Relaxed structures: NbMoS3Se

In NbMoS3Se, one Se atom in 6 was replaced by Cl, Sb or I. All runs used one cell of 36 atoms, in which the atoms and the lattice relaxed.

NbMoS3Se (P1), relaxed in r2SCAN+D3(BJ):
36
Lattice="5.7045 6.5901 -0.0114 1.9126 -6.5889 -6.0933 -3.7909 6.5903 -6.0843" pbc="T T T"
Mo 3.828 6.592 -12.157
S -0.963 1.649 -10.627
S 1.959 3.296 -10.633
S 4.742 4.944 -10.638
S 1.959 6.591 -10.633
Se 0.032 0.001 -7.767
Se 0.032 3.295 -7.767
Se 5.736 3.296 -7.778
Se 0.032 6.59 -7.768
S 2.837 -1.647 -7.581
S 2.837 1.648 -7.582
S -2.867 4.943 -7.571
S 2.837 4.943 -7.582
S 2.838 8.238 -7.582
Mo 1.915 -3.294 -6.062
Mo 1.915 0.001 -6.062
Nb 4.769 1.649 -6.05
Mo 1.915 3.296 -6.062
Nb 4.77 4.943 -6.051
Mo 1.915 6.591 -6.063
Mo 1.916 9.886 -6.063
Nb 4.769 -1.646 -6.05
Nb -0.935 1.648 -6.04
Nb -0.935 4.943 -6.04
Nb -0.934 8.238 -6.04
S 2.828 -1.646 -4.543
S 0.046 0.001 -4.539
S 2.829 1.648 -4.544
S 0.046 3.295 -4.539
S 5.751 3.296 -4.55
S 2.829 4.943 -4.544
S 0.047 6.59 -4.539
S 2.829 8.238 -4.544
Se 3.823 3.295 -1.684
Se 3.824 6.59 -1.684
S 0.924 1.647 -1.487

NbMoS3Se (P1), relaxed in rVV10:
36
Lattice="5.7827 6.6807 -0.009 1.9374 -6.6806 -6.1514 -3.8442 6.6798 -6.1413" pbc="T T T"
Mo -1.9 -0.001 -12.258
S -0.978 1.669 -10.714
S 1.982 3.339 -10.725
S 4.805 5.01 -10.723
S 1.982 6.68 -10.725
Se 0.031 0 -7.855
Se 0.031 3.34 -7.855
Se 5.813 3.34 -7.864
Se 0.031 6.68 -7.855
S 2.877 -1.67 -7.661
S 2.877 1.67 -7.661
S -2.905 5.01 -7.651
S 2.877 5.01 -7.661
S 2.877 8.35 -7.661
Mo 1.944 -3.34 -6.117
Nb 4.828 -1.67 -6.103
Mo 1.944 0 -6.117
Nb -0.955 1.67 -6.094
Nb 4.828 1.67 -6.103
Mo 1.945 3.34 -6.117
Nb -0.954 5.01 -6.094
Nb 4.828 5.01 -6.103
Mo 1.945 6.68 -6.116
Nb -0.954 8.35 -6.093
Mo 1.945 10.02 -6.116
S 2.867 -1.67 -4.573
S 0.044 -0.001 -4.575
S 2.867 1.67 -4.573
S 0.044 3.34 -4.574
S 5.827 3.34 -4.584
S 2.867 5.01 -4.572
S 0.045 6.68 -4.574
S 2.867 8.35 -4.572
Se 3.875 3.341 -1.713
Se 3.876 6.681 -1.713
S 0.939 1.67 -1.51

NbMoS3Se (P1), relaxed in HSE06+D3(BJ):
36
Lattice="5.6006 6.4663 -0.014 1.8805 -6.4647 -5.8585 -3.7144 6.4629 -5.8425" pbc="T T T"
Mo 3.759 6.465 -11.685
S -0.934 1.614 -10.163
S 4.666 4.848 -10.177
S 1.935 3.231 -10.149
S 1.936 6.464 -10.149
Se 0.032 0 -7.529
Se 0.033 3.232 -7.529
Se 5.632 3.234 -7.544
Se 0.034 6.465 -7.529
S 2.789 -1.616 -7.342
S 2.79 1.616 -7.342
S -2.808 4.847 -7.327
S 2.791 4.849 -7.342
S 2.792 8.081 -7.341
Mo 1.874 -3.232 -5.829
Nb 4.697 -1.615 -5.815
Mo 1.875 0 -5.828
Nb -0.901 1.615 -5.8
Nb 4.698 1.617 -5.815
Mo 1.876 3.232 -5.828
Nb -0.9 4.848 -5.8
Nb 4.699 4.849 -5.814
Mo 1.877 6.465 -5.827
Nb -0.899 8.08 -5.799
Mo 1.878 9.697 -5.827
S 2.781 -1.616 -4.32
S 0.051 -0.001 -4.292
S 2.782 1.616 -4.319
S 0.052 3.231 -4.292
S 5.651 3.233 -4.306
S 2.783 4.848 -4.319
S 0.053 6.464 -4.291
S 2.784 8.081 -4.319
Se 3.749 3.234 -1.686
Se 3.75 6.466 -1.686
S 0.908 1.616 -1.484

Cl substituting for Se in NbMoS3Se (P1), 1 in 6, relaxed in r2SCAN+D3(BJ):
36
Lattice="5.6965 6.5691 -0.005 1.9063 -6.5707 -6.0957 -3.7913 6.5685 -6.087" pbc="T T T"
Mo 3.807 6.576 -12.161
S -0.973 1.647 -10.632
S 1.956 3.294 -10.64
S 4.727 4.938 -10.641
S 1.942 6.578 -10.639
Se 0.027 3.266 -7.774
Se 5.722 3.301 -7.779
Se 0.039 6.565 -7.756
Cl 0.019 -0.003 -7.689
S 2.829 -1.64 -7.587
S 2.827 1.629 -7.59
S -2.863 4.936 -7.576
S 2.828 4.918 -7.583
S 2.833 8.203 -7.589
Mo 1.898 -3.264 -6.057
Nb 4.755 -1.631 -6.059
Mo 1.914 -0.006 -6.064
Nb 4.754 1.644 -6.066
Mo 1.904 3.257 -6.064
Mo 1.927 6.565 -6.055
Mo 1.923 9.853 -6.066
Nb -0.962 1.643 -6.045
Nb -0.933 4.906 -6.045
Nb 4.737 4.921 -6.049
Nb -0.931 8.217 -6.034
S 0.034 -0.002 -4.555
S 2.823 -1.629 -4.539
S 2.824 1.621 -4.545
S 0.034 3.262 -4.536
S 5.717 3.293 -4.545
S 2.827 4.905 -4.537
S 0.046 6.558 -4.539
S 2.831 8.216 -4.53
Se 3.828 3.286 -1.678
Se 3.821 6.575 -1.694
S 0.927 1.658 -1.48

Cl substituting for Se in NbMoS3Se (P1), 1 in 6, relaxed in rVV10:
36
Lattice="5.7736 6.6607 -0.0033 1.9316 -6.6635 -6.1493 -3.8448 6.6603 -6.1403" pbc="T T T"
Mo -1.91 0.005 -12.26
S -0.989 1.671 -10.711
S 1.977 3.338 -10.724
S 4.79 5.004 -10.717
S 1.966 6.669 -10.726
Se 0.024 3.312 -7.858
Se 5.799 3.346 -7.863
Cl 0.015 -0.004 -7.767
Se 0.036 6.658 -7.84
S 2.869 -1.662 -7.663
S 2.866 1.65 -7.668
S -2.901 5.004 -7.652
S 2.866 4.986 -7.658
S 2.872 8.318 -7.662
Mo 1.927 -3.309 -6.108
Nb 4.815 -1.657 -6.109
Mo 1.942 -0.007 -6.117
Nb -0.977 1.667 -6.096
Nb 4.811 1.668 -6.116
Mo 1.932 3.301 -6.115
Nb -0.954 4.979 -6.094
Nb 4.797 4.985 -6.099
Mo 1.953 6.655 -6.105
Nb -0.951 8.328 -6.083
Mo 1.949 9.992 -6.115
S 2.861 -1.651 -4.566
S 0.031 -0.004 -4.588
S 2.862 1.642 -4.571
S 0.032 3.309 -4.569
S 5.793 3.337 -4.575
S 2.865 4.972 -4.564
S 0.044 6.65 -4.567
S 2.869 8.331 -4.558
Se 3.878 3.331 -1.707
Se 3.875 6.667 -1.721
S 0.941 1.682 -1.501

Cl substituting for Se in NbMoS3Se (P1), 1 in 6, relaxed in HSE06+D3(BJ):
36
Lattice="5.5916 6.4458 -0.0081 1.8702 -6.4434 -5.8699 -3.7153 6.4429 -5.8619" pbc="T T T"
S -0.949 1.6 -10.197
S 1.942 3.247 -10.174
S 4.643 4.862 -10.212
S 1.903 6.44 -10.161
Se 0.022 3.2 -7.571
Cl 0.029 0.008 -7.451
Se 5.619 3.24 -7.539
Se 0.039 6.44 -7.514
S 2.775 -1.611 -7.369
S 2.781 1.614 -7.355
S 2.779 4.821 -7.36
S 2.779 8.044 -7.378
S -2.806 4.853 -7.344
Mo 7.417 0.014 -5.855
Mo 1.869 -3.2 -5.836
Nb 4.653 -1.596 -5.837
Mo 1.882 -0.001 -5.842
Nb -0.957 1.616 -5.828
Nb 4.693 1.583 -5.836
Mo 1.846 3.206 -5.841
Nb -0.883 4.771 -5.82
Nb 4.664 4.858 -5.825
Mo 1.904 6.436 -5.838
Nb -0.884 8.098 -5.805
Mo 1.899 9.664 -5.848
S 2.769 -1.595 -4.316
S 0.043 0.013 -4.316
S 2.773 1.607 -4.337
S 0.034 3.186 -4.285
S 5.614 3.235 -4.331
S 2.779 4.809 -4.324
S 0.044 6.432 -4.325
S 2.779 8.055 -4.311
Se 3.762 3.232 -1.687
Se 3.736 6.444 -1.715
S 0.91 1.615 -1.474

Sb substituting for Se in NbMoS3Se (P1), 1 in 6, relaxed in r2SCAN+D3(BJ):
36
Lattice="5.6987 6.504 -0.0019 1.8933 -6.4965 -6.1872 -3.7957 6.5032 -6.1971" pbc="T T T"
S -0.986 1.644 -10.872
S 1.928 3.258 -10.849
Sb 0.085 0.024 -8.344
Se 0.046 3.105 -7.891
Se 5.715 3.413 -7.897
Se 0.06 6.458 -7.877
S 2.8 -1.577 -7.659
S -2.864 4.867 -7.719
S 2.857 8.075 -7.659
S 2.815 1.614 -7.637
S 2.836 4.866 -7.624
Mo 1.866 -3.184 -6.152
Nb 4.753 -1.612 -6.167
Nb -0.949 4.808 -6.181
Nb -0.954 8.13 -6.196
Mo 1.903 9.752 -6.188
Mo 1.837 0.009 -6.073
Nb 4.769 1.707 -6.147
Mo 1.877 3.202 -6.118
Mo 1.931 6.488 -6.123
Nb -0.966 1.528 -6.048
Nb 4.721 4.953 -6.037
S 5.73 0.036 -4.66
S -0.002 6.482 -4.673
S 2.814 11.392 -4.687
S 2.848 -1.606 -4.606
S 2.853 1.609 -4.596
S 0.003 3.219 -4.592
S 5.727 3.295 -4.576
S 2.798 4.84 -4.567
S 2.799 8.158 -4.589
S 0.03 -0.004 -4.476
Se 3.831 3.252 -1.717
Se 3.815 6.552 -1.699
S 0.91 1.671 -1.514
Mo 0 0.015 -0.01

Sb substituting for Se in NbMoS3Se (P1), 1 in 6, relaxed in rVV10:
36
Lattice="5.7781 6.5986 0.0013 1.9195 -6.5939 -6.2641 -3.8499 6.5958 -6.2697" pbc="T T T"
S -1.001 1.663 -11.001
S 1.951 3.299 -10.978
Sb 0.063 0.013 -8.444
Se 0.048 3.157 -7.997
Se 5.793 3.447 -7.997
Se 0.058 6.55 -7.986
S 2.839 -1.599 -7.755
S -2.905 4.935 -7.815
S 2.898 8.189 -7.755
S 2.856 1.637 -7.728
S 2.879 4.934 -7.718
Nb -0.962 4.873 -6.255
Nb -0.969 8.248 -6.27
Mo 1.93 9.885 -6.26
Mo 1.894 -3.231 -6.226
Nb 4.812 -1.636 -6.238
Nb 4.831 1.721 -6.212
Mo 1.905 3.248 -6.186
Mo 1.959 6.58 -6.197
Mo 1.878 0.008 -6.139
Nb -0.983 1.555 -6.114
Nb 4.789 5.026 -6.103
S 5.81 0.029 -4.708
S -0.001 6.573 -4.733
S 2.85 11.552 -4.738
S 2.889 -1.634 -4.649
S 2.893 1.634 -4.636
S 0.003 3.268 -4.639
S 5.807 3.337 -4.627
S 2.838 4.912 -4.613
S 2.836 8.272 -4.633
S 0.031 -0.002 -4.528
Se 3.882 3.302 -1.748
Se 3.864 6.646 -1.729
S 0.924 1.696 -1.537
Mo -0.002 0.015 -0.011

I substituting for Se in NbMoS3Se (P1), 1 in 6, relaxed in r2SCAN+D3(BJ):
36
Lattice="5.7168 6.6026 -0.0054 1.9157 -6.6061 -6.1754 -3.8039 6.6015 -6.1619" pbc="T T T"
Mo 3.828 6.603 -12.308
S -0.971 1.664 -10.798
S 1.963 3.296 -10.787
S 4.74 4.943 -10.802
S 1.969 6.595 -10.769
I 0.029 -0.006 -8.083
Se 0.031 3.323 -7.835
Se 5.74 3.268 -7.838
Se 0.036 6.604 -7.838
S 2.87 -1.666 -7.651
S 2.824 8.26 -7.659
S 2.868 1.656 -7.64
S 2.821 4.927 -7.642
S -2.878 4.96 -7.646
Mo 1.909 -3.286 -6.132
Nb 4.783 -1.645 -6.115
Mo 1.965 -0.008 -6.134
Nb 4.778 1.635 -6.105
Nb -0.983 1.69 -6.111
Mo 1.911 3.28 -6.117
Nb -0.943 4.949 -6.116
Nb 4.74 4.906 -6.111
Mo 1.929 6.603 -6.133
Nb -0.934 8.257 -6.118
Mo 1.921 9.899 -6.137
S 0.033 -0.001 -4.685
S 2.839 -1.654 -4.603
S 2.834 1.636 -4.595
S 0.029 3.3 -4.6
S 5.752 3.297 -4.604
S 2.827 4.943 -4.6
S 0.057 6.601 -4.627
S 2.828 8.255 -4.6
Se 3.836 3.31 -1.672
Se 3.836 6.605 -1.672
S 0.926 1.664 -1.477

I substituting for Se in NbMoS3Se (P1), 1 in 6, relaxed in rVV10:
36
Lattice="5.7945 6.696 -0.002 1.9388 -6.7002 -6.2252 -3.8588 6.6944 -6.2133" pbc="T T T"
Mo -1.916 -0.001 -12.405
S -0.991 1.687 -10.876
S 1.98 3.339 -10.865
S 4.798 5.01 -10.877
S 1.989 6.687 -10.849
I 0.025 -0.007 -8.159
Se 5.815 3.313 -7.915
Se 0.028 3.37 -7.914
Se 0.034 6.698 -7.921
S 2.909 -1.687 -7.722
S 2.905 1.678 -7.71
S -2.917 5.029 -7.723
S 2.859 4.995 -7.711
S 2.863 8.377 -7.728
Mo 1.936 -3.331 -6.18
Nb 4.842 -1.671 -6.161
Mo 1.993 -0.009 -6.178
Nb -1.002 1.715 -6.155
Mo 1.937 3.325 -6.162
Nb -0.963 5.021 -6.165
Nb 4.798 4.972 -6.152
Mo 1.955 6.695 -6.18
Nb -0.955 8.374 -6.168
Mo 1.944 10.039 -6.185
Nb 4.836 1.658 -6.149
S 0.028 -0.002 -4.711
S 0.054 6.696 -4.658
S 2.876 -1.677 -4.624
S 2.87 1.658 -4.614
S 0.024 3.349 -4.627
S 5.827 3.342 -4.628
S 2.862 5.012 -4.619
S 2.863 8.372 -4.621
Se 3.887 3.357 -1.704
Se 3.888 6.698 -1.7
S 0.94 1.688 -1.502

I substituting for Se in NbMoS3Se (P1), 1 in 6, relaxed in HSE06+D3(BJ):
36
Lattice="5.6092 6.4785 -0.0092 1.882 -6.4802 -5.9266 -3.727 6.4765 -5.9116" pbc="T T T"
Mo 3.749 6.48 -11.822
S -0.943 1.635 -10.318
S 1.938 3.239 -10.293
S 4.654 4.851 -10.328
S 1.943 6.472 -10.262
I 0.034 -0.004 -7.786
Se 5.626 3.211 -7.592
Se 0.034 3.254 -7.591
Se 0.037 6.475 -7.591
S 2.812 -1.635 -7.404
S 2.814 1.629 -7.388
S 2.777 4.836 -7.395
S -2.82 4.868 -7.398
S 2.779 8.098 -7.421
Mo 1.863 -3.222 -5.889
Nb 4.696 -1.599 -5.871
Mo 1.934 -0.008 -5.879
Nb 4.701 1.599 -5.861
Nb -0.962 1.662 -5.856
Mo 1.869 3.222 -5.87
Nb -0.908 4.84 -5.871
Nb 4.662 4.821 -5.855
Mo 1.893 6.482 -5.893
Nb -0.899 8.101 -5.873
Mo 1.894 9.703 -5.899
S 2.787 -1.631 -4.361
S 0.041 0.006 -4.408
S 2.788 1.615 -4.356
S 5.648 3.233 -4.352
S 2.776 4.856 -4.361
S 0.064 6.472 -4.381
S 2.773 8.094 -4.357
S 0.037 3.238 -4.338
Se 3.763 3.252 -1.673
Se 3.757 6.483 -1.684
S 0.907 1.634 -1.481
